Relaxed structures: RhCu5

Films of RhCu5 with (110) faces were cut to different thicknesses. Each has the bulk's composition, and bare surfaces. Indices refer to the conventional cell of the ordered crystal (P4/mmm). On the cubic axes of the simpler crystal in which Cu and Rh aren't told apart, (110) is of the type {100}. The in-plane lattice was held at the bulk's, and all atoms relaxed.

RhCu5 (P4/mmm), relaxed in r2SCAN+rVV10:
{"group": "P4/mmm", "cell": {"a": 2.587, "c": 10.554}, "sites": [["Cu", "1d", 0.5, 0.5, 0.5], ["Cu", "2g", 0, 0, 0.3387], ["Cu", "2h", 0.5, 0.5, 0.1769], ["Rh", "1a", 0, 0, 0]]}

The (110) surface of RhCu5 (P4/mmm), 3.7 Å film, relaxed in r2SCAN:
12
Lattice="10.609 0 0 0 3.6712 0 0 0 14.827" pbc="T T F"
Cu 1.857 0 6.532
Cu 8.752 0 6.532
Rh 0 1.836 6.539
Cu 5.304 0 6.561
Cu 3.571 1.836 6.563
Cu 7.038 1.836 6.563
Rh 0 0 8.288
Cu 3.571 0 8.264
Cu 7.038 0 8.264
Cu 1.857 1.836 8.295
Cu 5.304 1.836 8.266
Cu 8.752 1.836 8.295

The (110) surface of RhCu5 (P4/mmm), 3.7 Å film, relaxed in PBEsol:
12
Lattice="10.5801 0 0 0 3.6541 0 0 0 14.827" pbc="T T F"
Cu 1.846 0 6.532
Cu 8.734 0 6.532
Rh 0 1.827 6.543
Cu 5.29 0 6.564
Cu 3.557 1.827 6.565
Cu 7.023 1.827 6.565
Rh 0 0 8.284
Cu 3.557 0 8.262
Cu 7.023 0 8.262
Cu 1.846 1.827 8.295
Cu 5.29 1.827 8.263
Cu 8.734 1.827 8.295

The (110) surface of RhCu5 (P4/mmm), 3.7 Å film, relaxed in r2SCAN+rVV10:
12
Lattice="10.5537 0 0 0 3.6582 0 0 0 14.827" pbc="T T F"
Cu 1.848 0 6.53
Cu 8.706 0 6.53
Rh 0 1.829 6.536
Cu 5.277 0 6.559
Cu 3.552 1.829 6.561
Cu 7.002 1.829 6.561
Rh 0 0 8.291
Cu 3.552 0 8.266
Cu 7.002 0 8.266
Cu 1.848 1.829 8.297
Cu 5.277 1.829 8.268
Cu 8.706 1.829 8.297

The (110) surface of RhCu5 (P4/mmm), 5.5 Å film, relaxed in r2SCAN:
18
Lattice="10.609 0 0 0 3.6712 0 0 0 16.6541" pbc="T T F"
Rh 0 1.836 6.454
Cu 1.873 0 6.567
Cu 5.304 0 6.573
Cu 8.736 0 6.567
Cu 3.574 1.836 6.569
Cu 7.035 1.836 6.569
Rh 0 0 8.327
Cu 3.574 0 8.327
Cu 7.035 0 8.327
Cu 1.827 1.836 8.327
Cu 5.304 1.836 8.327
Cu 8.782 1.836 8.327
Cu 1.873 0 10.087
Cu 5.304 0 10.081
Cu 8.736 0 10.087
Cu 3.574 1.836 10.085
Cu 7.035 1.836 10.085
Rh 0 1.836 10.2

The (110) surface of RhCu5 (P4/mmm), 5.5 Å film, relaxed in PBEsol:
18
Lattice="10.5801 0 0 0 3.6541 0 0 0 16.6541" pbc="T T F"
Rh 0 1.827 6.479
Cu 1.861 0 6.567
Cu 5.29 0 6.576
Cu 8.719 0 6.567
Cu 3.566 1.827 6.57
Cu 7.014 1.827 6.57
Rh 0 0 8.327
Cu 3.564 0 8.327
Cu 7.016 0 8.327
Cu 1.829 1.827 8.327
Cu 5.29 1.827 8.327
Cu 8.751 1.827 8.327
Cu 1.861 0 10.087
Cu 5.29 0 10.078
Cu 8.719 0 10.087
Cu 3.566 1.827 10.084
Cu 7.014 1.827 10.084
Rh 0 1.827 10.175

The (110) surface of RhCu5 (P4/mmm), 5.5 Å film, relaxed in r2SCAN+rVV10:
18
Lattice="10.5537 0 0 0 3.6582 0 0 0 16.6541" pbc="T T F"
Rh 0 1.829 6.456
Cu 1.865 0 6.566
Cu 5.277 0 6.571
Cu 8.689 0 6.566
Cu 3.557 1.829 6.567
Cu 6.997 1.829 6.567
Rh 0 0 8.327
Cu 3.557 0 8.327
Cu 6.997 0 8.327
Cu 1.821 1.829 8.327
Cu 5.277 1.829 8.327
Cu 8.733 1.829 8.327
Cu 1.865 0 10.088
Cu 5.277 0 10.083
Cu 8.689 0 10.088
Cu 3.557 1.829 10.087
Cu 6.997 1.829 10.087
Rh 0 1.829 10.198

The (110) surface of RhCu5 (P4/mmm), 7.3 Å film, relaxed in r2SCAN:
24
Lattice="10.609 0 0 0 3.6712 0 0 0 18.4811" pbc="T T F"
Cu 1.865 0 6.543
Cu 8.744 0 6.543
Rh 0 1.836 6.458
Cu 5.304 0 6.589
Cu 3.572 1.836 6.581
Cu 7.037 1.836 6.581
Rh 0 0 8.28
Cu 3.564 0 8.336
Cu 7.045 0 8.336
Cu 1.835 1.836 8.327
Cu 5.304 1.836 8.336
Cu 8.774 1.836 8.327
Cu 5.304 0 10.146
Cu 3.564 1.836 10.145
Cu 7.045 1.836 10.145
Cu 1.835 0 10.154
Cu 8.774 0 10.154
Rh 0 1.836 10.201
Cu 3.572 0 11.9
Cu 7.037 0 11.9
Cu 1.865 1.836 11.938
Cu 5.304 1.836 11.893
Cu 8.744 1.836 11.938
Rh 0 0 12.023

The (110) surface of RhCu5 (P4/mmm), 7.3 Å film, relaxed in PBEsol:
24
Lattice="10.5801 0 0 0 3.6541 0 0 0 18.4811" pbc="T T F"
Rh 0 1.827 6.477
Cu 1.855 0 6.552
Cu 5.29 0 6.596
Cu 8.725 0 6.552
Cu 3.561 1.827 6.589
Cu 7.019 1.827 6.589
Rh 0 0 8.288
Cu 3.555 0 8.339
Cu 7.025 0 8.339
Cu 1.829 1.827 8.331
Cu 5.29 1.827 8.339
Cu 8.751 1.827 8.331
Cu 1.829 0 10.15
Cu 5.29 0 10.142
Cu 8.751 0 10.15
Cu 3.555 1.827 10.142
Cu 7.025 1.827 10.142
Rh 0 1.827 10.193
Cu 3.561 0 11.892
Cu 7.019 0 11.892
Cu 1.855 1.827 11.929
Cu 5.29 1.827 11.886
Cu 8.725 1.827 11.929
Rh 0 0 12.005

The (110) surface of RhCu5 (P4/mmm), 7.3 Å film, relaxed in r2SCAN+rVV10:
24
Lattice="10.5537 0 0 0 3.6582 0 0 0 18.4811" pbc="T T F"
Cu 1.858 0 6.545
Cu 8.696 0 6.545
Rh 0 1.829 6.459
Cu 5.277 0 6.588
Cu 3.554 1.829 6.581
Cu 6.999 1.829 6.581
Rh 0 0 8.283
Cu 3.547 0 8.338
Cu 7.007 0 8.338
Cu 1.828 1.829 8.329
Cu 5.277 1.829 8.338
Cu 8.726 1.829 8.329
Cu 5.277 0 10.143
Cu 3.547 1.829 10.143
Cu 7.007 1.829 10.143
Cu 1.828 0 10.152
Cu 8.726 0 10.152
Rh 0 1.829 10.198
Cu 3.554 0 11.9
Cu 6.999 0 11.9
Cu 1.858 1.829 11.936
Cu 5.277 1.829 11.893
Cu 8.696 1.829 11.936
Rh 0 0 12.022
